Crystal record: Ba2ZnB2O6 (R-3m)

Ba2ZnB2O6 was derived from Ba2MgB2O6 (R-3m) by replacing Mg by Zn.

VASP relaxed the cell in r2SCAN, with PBE PAW potentials (B, O, Zn, Ba_sv_GW), a 520 eV cutoff, Gaussian smearing of 0.02 eV. That geometry also served for G0W0@PBE (VASP). A copy was also relaxed with PBEsol (Quantum ESPRESSO).

Computing times, on virtual CPUs of a shared Intel Xeon server
Method | k-points | One run
r2SCAN (VASP) | 6×6×6 | not given
r2SCAN (GPAW) | 6×6×6 | 6.8 min on 8 CPUs
PBEsol (Quantum ESPRESSO) | 6×6×6 | not given
TPSS (Quantum ESPRESSO) | 6×6×6 | not given
HSE06@PBE (GPAW) | 4×4×4 | 8.4 min on 4 CPUs
G0W0@PBE (VASP) | 3×3×3 | not given
One run is the wall time to compute the 11-atom cell from scratch, at fixed geometry with those k-points, plus any analysis of its bands, orbitals and charges, which differs between methods.

A machine-learned potential finds that this structure, once disturbed, distorts and gains at least 13 meV per atom. The G0W0@PBE gap is rough, as its k-mesh is coarse.

The crystal is trigonal (R-3m). Its primitive cell in POSCAR format:
Ba2ZnB2O6
1.0
2.6827 1.5489 5.5183
-2.6827 1.5489 5.5183
0 -3.0978 5.5183
B O Zn Ba
2 6 1 2
Direct
0.5892 0.5892 0.5892
0.4108 0.4108 0.4108
0.2614 0.7097 0.2614
0.7097 0.2614 0.2614
0.2614 0.2614 0.7097
0.7386 0.7386 0.2903
0.2903 0.7386 0.7386
0.7386 0.2903 0.7386
0 0 0
0.2237 0.2237 0.2237
0.7763 0.7763 0.7763

Property | r2SCAN | G0W0@PBE | PBEsol
Band gap (eV) | 4.47 | 5.72 | 3.69
Formation energy (eV/atom) | n/a | n/a | −2.559
Volume per atom (Å³) | 12.51 | n/a | 12.34
Harmonic-mean electron mass (m_e) | 0.458 | n/a | 0.458

In r2SCAN the gap is direct; the valence edge is mainly O p; the conduction edge is mainly Zn s and O s. All-electron WC in the program Elk has no result, as it failed a test of convergence.

A sample of this composition has been made, with a cell that fits Pca21 (quoted by N'Faoui et al., 2019).

At 0 K, PBEsol finds it unstable against strain.